Sb2TaVO8 (Cm)

Sb2TaVO8 was built from BiNbO4 (Cmc21) by replacing Bi by Sb, then replacing Nb by V, then replacing 50% of the V by Ta in an ordered pattern.

VASP relaxed the cell in r2SCAN, with PBE PAW potentials (O, V_sv, Sb, Ta_pv), a 520 eV cutoff, Gaussian smearing of 0.02 eV. That geometry also served for the hybrid HSE06 (VASP). A copy was also relaxed with PBEsol (VASP).

Computing times, on virtual CPUs of a shared Intel Xeon server
Method | k-points | One run
r2SCAN (VASP) | 7×4×7 | not given
r2SCAN (GPAW) | 7×4×7 | 13 min on 8 CPUs
PBEsol (VASP) | 7×4×7 | not given
mBJ (VASP) | 7×4×7 | not given
MS0 (VASP) | 7×4×7 | not given
HSEsol (VASP) | 4×3×4 | not given
HSE06 (VASP) | 4×3×4 | not given
One run is the wall time to compute the 12-atom cell from scratch, at fixed geometry with those k-points, plus any analysis of its bands, orbitals and charges, which differs between methods.

Spin-orbit coupling is left out of the properties listed below, though the crystal holds Sb.

The crystal is monoclinic (Cm). Its primitive cell in fractional coordinates:
a, b, c = 3.866, 5.7, 7.381 Å; α, β, γ = 93.64°, 74.82°, 90°
O 0.1033 0.0921 0.7933
O 0.9041 0.6216 0.1918
O 0.3204 0.8469 0.3593
O 0.6859 0.2757 0.6282
O 0.3013 0.362 0.3974
O 0.6946 0.8299 0.6107
O 0.514 0.8063 0.9719
O 0.4996 0.2949 0.0008
Ta 0.4077 0.5438 0.1845
V 0.5907 0.015 0.8186
Sb 0.1596 0.4228 0.6808
Sb 0.8187 0.9943 0.3625

Property | Method and value
Band gap (eV) | r2SCAN gives 1.36, HSE06 gives 2.20, PBEsol gives 1.20
Formation energy (eV/atom) | r2SCAN gives −2.210, PBEsol gives −2.098
Volume per atom (Å³) | r2SCAN gives 13.05, PBEsol gives 12.93
Harmonic-mean electron mass (m_e) | PBEsol gives 2.049
Harmonic-mean hole mass (m_e) | r2SCAN gives 3.38, PBEsol gives 4.34

In r2SCAN the gap is indirect; the valence edge is mainly O p and Sb s; the conduction edge is mainly V d.

At 0 K, the machine-learned potential MACE-MPA-0 finds it unstable, with imaginary vibration at the zone centre (down to 130i cm⁻¹).